Relaxed structures: MgCd3Zn2O6

In MgCd3Zn2O6, one Zn atom in 4 (site 1 of 2) was replaced by Al, Mn or Ni. All runs used one cell of 24 atoms, in which the atoms and the lattice relaxed.

MgCd3Zn2O6 (Cm), relaxed in r2SCAN0:
{"group": "Cm", "cell": {"a": 18.191, "b": 3.392, "c": 5.286, "beta": 90.07}, "sites": [["Cd", "2a", 0.062, 0.5, 0.0102], ["Cd", "2a", 0.3786, 0.5, 0.0089], ["Cd", "2a", 0.4473, 0, 0.5144], ["Mg", "2a", 0.27, 0.5, 0.5055], ["O", "2a", 0.0662, 0.5, 0.5904], ["O", "2a", 0.1233, 0, 0.1375], ["O", "2a", 0.2229, 0, 0.6273], ["O", "2a", 0.2657, 0.5, 0.1303], ["O", "2a", 0.3753, 0.5, 0.59], ["O", "2a", 0.447, 0, 0.0943], ["Zn", "2a", 0.1195, 0, 0.5066], ["Zn", "2a", 0.2221, 0, 0.0026]]}

MgCd3Zn2O6 (Cm), relaxed in HSE06:
{"group": "Cm", "cell": {"a": 18.211, "b": 3.414, "c": 5.369, "beta": 90.07}, "sites": [["Cd", "2a", 0.0619, 0.5, 0.0073], ["Cd", "2a", 0.379, 0.5, 0.0057], ["Cd", "2a", 0.4469, 0, 0.511], ["Mg", "2a", 0.2701, 0.5, 0.5046], ["O", "2a", 0.066, 0.5, 0.593], ["O", "2a", 0.1227, 0, 0.1385], ["O", "2a", 0.223, 0, 0.6284], ["O", "2a", 0.266, 0.5, 0.132], ["O", "2a", 0.3756, 0.5, 0.5931], ["O", "2a", 0.4467, 0, 0.0976], ["Zn", "2a", 0.1192, 0, 0.505], ["Zn", "2a", 0.2221, 0, 0.0017]]}

Al substituting for Zn (site 1 of 2) in MgCd3Zn2O6 (Cm), 1 in 4, relaxed in r2SCAN:
24
Lattice="-0.0284 3.3787 5.2015 0.0256 3.3799 -5.2023 -9.3102 -1.6858 0.0445" pbc="T T T"
O -6.902 1.693 -4.417
Zn -7.113 1.695 -2.475
Cd -0.955 1.683 -2.494
Mg -4.278 3.393 -2.549
O -2.367 3.365 -2.183
O -8.03 -0.018 -2.126
O -8.03 3.402 -2.115
O -5.141 1.692 -1.767
Al -5.201 1.692 0.037
Zn -5.191 5.071 0.005
Cd -8.174 -0.022 0.127
Cd -2.253 0.019 0.094
Cd -8.176 3.404 0.136
Cd -2.262 3.364 0.062
O -0.956 1.702 0.511
O -0.983 5.063 0.45
O -4.452 0.16 0.636
O -6.855 1.692 0.639
O -4.45 3.223 0.638
Zn -7.098 1.689 2.655
Mg -4.301 3.369 2.658
Cd -0.995 1.697 2.757
O -2.397 3.394 3.052
O -5.181 1.69 3.261

Al substituting for Zn (site 1 of 2) in MgCd3Zn2O6 (Cm), 1 in 4, relaxed in PBEsol:
24
Lattice="-0.0287 3.3692 5.2635 0.0269 3.3701 -5.264 -9.2107 -1.6823 0.0468" pbc="T T T"
O -6.834 1.686 -4.451
Mg -4.232 3.379 -2.586
Zn -7.043 1.69 -2.51
Cd -0.943 1.677 -2.539
O -2.323 3.356 -2.183
O -7.947 -0.017 -2.129
O -7.951 3.391 -2.12
O -5.089 1.687 -1.774
Al -5.143 1.687 0.038
Cd -2.225 3.355 0.034
Zn -5.136 5.056 -0.008
Cd -8.083 -0.027 0.104
Cd -2.218 0.017 0.063
Cd -8.093 3.401 0.111
O -0.946 1.694 0.538
O -0.977 5.048 0.497
O -4.396 0.151 0.651
O -6.8 1.689 0.665
O -4.392 3.222 0.653
Zn -7.034 1.684 2.676
Mg -4.257 3.363 2.683
Cd -0.986 1.691 2.757
O -2.355 3.382 3.11
O -5.131 1.685 3.309

Al substituting for Zn (site 1 of 2) in MgCd3Zn2O6 (Cm), 1 in 4, relaxed in r2SCAN+rVV10:
24
Lattice="-0.0289 3.3753 5.1051 0.024 3.3775 -5.1065 -9.3557 -1.6815 0.0426" pbc="T T T"
O -6.934 1.706 -4.358
Cd -0.959 1.684 -2.459
Mg -4.297 3.389 -2.493
Zn -7.145 1.701 -2.418
O -2.381 3.353 -2.166
O -8.08 -0.017 -2.125
O -8.066 3.4 -2.076
O -5.169 1.691 -1.762
Al -5.232 1.689 0.035
Zn -5.21 5.069 0.017
Cd -8.228 -0.018 0.137
Cd -2.27 0.039 0.127
Cd -2.284 3.347 0.099
Cd -8.21 3.399 0.178
O -0.991 5.062 0.354
O -0.955 1.704 0.522
O -4.474 0.158 0.608
O -6.888 1.682 0.613
O -4.481 3.225 0.61
Zn -7.127 1.682 2.628
Mg -4.32 3.37 2.617
Cd -0.993 1.696 2.78
O -2.411 3.403 2.968
O -5.203 1.69 3.182

Al substituting for Zn (site 1 of 2) in MgCd3Zn2O6 (Cm), 1 in 4, relaxed in HSE06:
24
Lattice="-0.0242 3.3902 5.289 0.0252 3.3824 -5.284 -9.2275 -1.6944 0.0401" pbc="T T T"
O -6.86 1.688 -4.481
Cd -0.96 1.684 -2.568
Mg -4.227 3.401 -2.586
Zn -7.053 1.693 -2.531
O -2.325 3.373 -2.175
O -7.967 -0.021 -2.141
O -7.967 3.401 -2.127
O -5.088 1.692 -1.768
Cd -2.217 0.016 0.045
Al -5.147 1.692 0.045
Cd -2.222 3.371 0.044
Zn -5.148 5.08 0.004
Cd -8.096 -0.026 0.095
Cd -8.1 3.41 0.107
O -0.952 1.697 0.534
O -0.978 5.075 0.495
O -4.397 0.163 0.665
O -6.803 1.691 0.656
O -4.399 3.222 0.664
Zn -7.044 1.691 2.68
Mg -4.261 3.371 2.698
Cd -0.996 1.704 2.754
O -2.364 3.401 3.116
O -5.131 1.693 3.332

Mn substituting for Zn (site 1 of 2) in MgCd3Zn2O6 (Cm), 1 in 4, spin-polarized, relaxed in r2SCAN:
24
Lattice="0.0003 3.4241 5.37 -0.0001 3.4242 -5.3701 -9.1062 -1.7123 -0.0009" pbc="T T T"
O -6.871 1.714 -4.639
Zn -6.94 1.711 -2.677
Mg -4.193 3.417 -2.662
Cd -0.961 1.712 -2.613
O -7.888 0.006 -2.192
O -7.889 3.418 -2.196
O -2.274 3.425 -2.189
O -5.055 1.712 -2.029
Cd -7.983 0.007 0.04
Cd -2.198 -0.006 0.033
Mn -5.021 1.711 0.017
Cd -7.974 3.417 0.036
Cd -2.199 3.43 0.034
Zn -5.066 5.137 -0.006
O -0.977 1.712 0.526
O -0.964 5.136 0.528
O -4.266 -0.043 0.719
O -4.268 3.467 0.718
O -6.87 1.71 0.773
Zn -6.944 1.713 2.734
Mg -4.193 3.431 2.707
Cd -0.96 1.712 2.755
O -2.274 3.424 3.179
O -5.044 1.712 3.364

Mn substituting for Zn (site 1 of 2) in MgCd3Zn2O6 (Cm), 1 in 4, spin-polarized, relaxed in PBEsol:
24
Lattice="-0.0165 3.422 5.3658 0.0156 3.4214 -5.3653 -9.0377 -1.7096 0.0264" pbc="T T T"
O -6.816 1.713 -4.599
Mg -4.161 3.418 -2.653
Zn -6.888 1.712 -2.638
Cd -0.947 1.71 -2.616
O -7.812 0.003 -2.16
O -7.811 3.418 -2.155
O -2.246 3.421 -2.191
O -4.995 1.711 -1.97
Cd -2.175 0.004 0.028
Mn -4.963 1.711 0.044
Cd -2.186 3.421 0.019
Zn -5.05 5.133 -0.01
Cd -7.921 0.017 0.063
Cd -7.92 3.407 0.068
O -0.969 1.719 0.543
O -0.973 5.129 0.532
O -4.27 -0.021 0.702
O -4.274 3.443 0.706
O -6.756 1.711 0.787
Mg -4.176 3.426 2.716
Zn -6.911 1.711 2.76
Cd -0.961 1.713 2.759
O -2.261 3.423 3.184
O -5.013 1.711 3.375

Mn substituting for Zn (site 1 of 2) in MgCd3Zn2O6 (Cm), 1 in 4, spin-polarized, relaxed in r2SCAN+rVV10:
24
Lattice="0.0008 3.4133 5.33 -0.0004 3.4135 -5.3301 -9.1025 -1.7072 -0.0016" pbc="T T T"
O -6.866 1.708 -4.611
Zn -6.936 1.706 -2.654
Cd -0.957 1.707 -2.582
Mg -4.192 3.406 -2.64
O -7.885 0.006 -2.183
O -7.885 3.407 -2.188
O -2.277 3.414 -2.18
O -5.053 1.706 -2.019
Cd -7.982 0.008 0.046
Cd -2.201 -0.007 0.041
Mn -5.015 1.706 0.019
Cd -7.972 3.405 0.041
Cd -2.202 3.42 0.043
Zn -5.065 5.121 -0.008
O -0.975 1.707 0.516
O -0.961 5.12 0.519
O -4.267 -0.045 0.709
O -4.269 3.458 0.709
O -6.861 1.705 0.762
Zn -6.94 1.707 2.719
Cd -0.956 1.706 2.745
Mg -4.191 3.421 2.69
O -2.276 3.412 3.148
O -5.041 1.707 3.331

Mn substituting for Zn (site 1 of 2) in MgCd3Zn2O6 (Cm), 1 in 4, spin-polarized, relaxed in r2SCAN0:
24
Lattice="0.005 3.4072 5.3548 -0.0053 3.4076 -5.355 -9.0658 -1.7033 -0.0094" pbc="T T T"
O -6.849 1.706 -4.645
Zn -6.912 1.702 -2.69
Mg -4.163 3.399 -2.658
Cd -0.961 1.706 -2.615
O -7.868 0.009 -2.184
O -7.869 3.398 -2.193
O -2.252 3.409 -2.17
O -5.039 1.703 -2.053
Cd -7.955 -0.001 0.03
Cd -2.185 -0.01 0.029
Mn -5.033 1.704 0.003
Cd -7.942 3.407 0.021
Cd -2.179 3.419 0.037
Zn -5.031 5.112 0.005
O -0.978 1.7 0.524
O -0.956 5.116 0.531
O -4.215 -0.052 0.724
O -4.215 3.46 0.721
O -6.902 1.701 0.773
Zn -6.911 1.705 2.718
Cd -0.956 1.702 2.735
Mg -4.159 3.416 2.693
O -2.245 3.407 3.176
O -5.019 1.704 3.353

Mn substituting for Zn (site 1 of 2) in MgCd3Zn2O6 (Cm), 1 in 4, spin-polarized, relaxed in HSE06:
24
Lattice="0.0041 3.4273 5.4238 -0.0041 3.4274 -5.4239 -9.083 -1.7136 -0.0076" pbc="T T T"
O -6.869 1.715 -4.696
Zn -6.927 1.712 -2.725
Cd -0.97 1.715 -2.665
Mg -4.169 3.42 -2.696
O -7.886 0.008 -2.201
O -7.886 3.419 -2.207
O -2.252 3.428 -2.187
O -5.043 1.713 -2.071
Cd -7.969 0.001 0.021
Cd -2.184 -0.007 0.018
Mn -5.038 1.714 -0.004
Cd -7.958 3.426 0.015
Cd -2.179 3.435 0.024
Zn -5.041 5.142 0.005
O -0.981 1.711 0.546
O -0.963 5.145 0.548
O -4.222 -0.046 0.739
O -4.222 3.473 0.737
O -6.912 1.711 0.783
Zn -6.926 1.714 2.744
Mg -4.165 3.435 2.726
Cd -0.965 1.712 2.759
O -2.247 3.427 3.231
O -5.025 1.714 3.403

Ni substituting for Zn (site 1 of 2) in MgCd3Zn2O6 (Cm), 1 in 4, spin-polarized, relaxed in r2SCAN:
24
Lattice="0.0057 3.4686 5.188 -0.0056 3.4686 -5.188 -9.1426 -1.7345 -0.0102" pbc="T T T"
O -6.905 1.735 -4.488
Zn -6.956 1.734 -2.524
Cd -0.969 1.733 -2.472
Mg -4.235 3.45 -2.547
O -7.914 -0.008 -2.171
O -7.919 3.477 -2.18
O -2.293 3.466 -2.172
O -5.069 1.735 -1.899
Zn -5.101 5.204 -0.016
Cd -7.991 0.009 0.081
Cd -2.217 -0.007 0.094
Ni -4.99 1.734 0.085
Cd -7.983 3.46 0.072
Cd -2.227 3.474 0.087
O -0.98 1.739 0.44
O -0.968 5.197 0.444
O -4.326 -0.042 0.641
O -6.83 1.734 0.649
O -4.331 3.511 0.644
Zn -6.962 1.735 2.616
Mg -4.229 3.488 2.646
Cd -0.971 1.735 2.711
O -2.289 3.471 3.024
O -5.058 1.733 3.188

Ni substituting for Zn (site 1 of 2) in MgCd3Zn2O6 (Cm), 1 in 4, spin-polarized, relaxed in PBEsol:
24
Lattice="-0.0001 3.4412 5.2469 -0.0005 3.4411 -5.2469 -9.0732 -1.7198 -0.0008" pbc="T T T"
O -6.852 1.723 -4.513
Zn -6.917 1.722 -2.554
Mg -4.201 3.433 -2.58
Cd -0.96 1.718 -2.535
O -7.854 -0.009 -2.172
O -2.268 3.437 -2.178
O -7.856 3.452 -2.172
O -5.034 1.722 -1.892
Zn -5.063 5.163 -0.01
Cd -7.933 0.012 0.061
Cd -2.192 0.001 0.065
Ni -4.954 1.72 0.064
Cd -7.928 3.432 0.06
Cd -2.208 3.439 0.053
O -0.966 1.728 0.484
O -0.966 5.153 0.471
O -4.297 -0.017 0.653
O -6.752 1.721 0.677
O -4.304 3.46 0.658
Zn -6.917 1.721 2.651
Cd -0.965 1.723 2.723
Mg -4.199 3.45 2.673
O -2.269 3.445 3.082
O -5.031 1.72 3.263

Ni substituting for Zn (site 1 of 2) in MgCd3Zn2O6 (Cm), 1 in 4, spin-polarized, relaxed in r2SCAN0:
24
Lattice="0.0056 3.4483 5.2084 -0.0053 3.4482 -5.2084 -9.0563 -1.7246 -0.01" pbc="T T T"
O -6.853 1.724 -4.509
Zn -6.889 1.723 -2.554
Mg -4.185 3.426 -2.564
Cd -0.962 1.724 -2.501
O -7.849 -0.004 -2.16
O -2.256 3.447 -2.159
O -7.854 3.452 -2.171
O -5.02 1.725 -1.917
Zn -5.049 5.173 -0.012
Cd -7.917 0.008 0.068
Cd -2.192 -0.011 0.075
Ni -4.963 1.723 0.077
Cd -7.908 3.44 0.057
Cd -2.198 3.459 0.072
O -0.979 1.727 0.454
O -0.96 5.169 0.468
O -4.265 -0.05 0.659
O -6.805 1.723 0.672
O -4.268 3.498 0.66
Zn -6.9 1.725 2.623
Mg -4.18 3.47 2.646
Cd -0.965 1.724 2.695
O -2.251 3.449 3.052
O -5.008 1.723 3.212

Ni substituting for Zn (site 1 of 2) in MgCd3Zn2O6 (Cm), 1 in 4, spin-polarized, relaxed in HSE06:
24
Lattice="0.0044 3.459 5.3201 -0.0043 3.459 -5.3201 -9.0488 -1.7297 -0.0083" pbc="T T T"
O -6.857 1.731 -4.592
Zn -6.888 1.729 -2.623
Cd -0.968 1.729 -2.589
Mg -4.178 3.441 -2.628
O -7.846 -0.004 -2.185
O -7.85 3.463 -2.193
O -2.249 3.457 -2.181
O -5.012 1.73 -1.948
Cd -7.911 0.01 0.044
Cd -2.183 -0.008 0.047
Cd -7.901 3.449 0.036
Cd -2.192 3.467 0.043
Zn -5.044 5.19 -0.011
Ni -4.964 1.728 0.059
O -0.98 1.733 0.495
O -0.963 5.184 0.501
O -4.255 -0.046 0.69
O -6.8 1.728 0.704
O -4.26 3.505 0.692
Zn -6.894 1.73 2.671
Cd -0.97 1.73 2.726
Mg -4.174 3.477 2.695
O -2.245 3.461 3.143
O -5.001 1.729 3.305
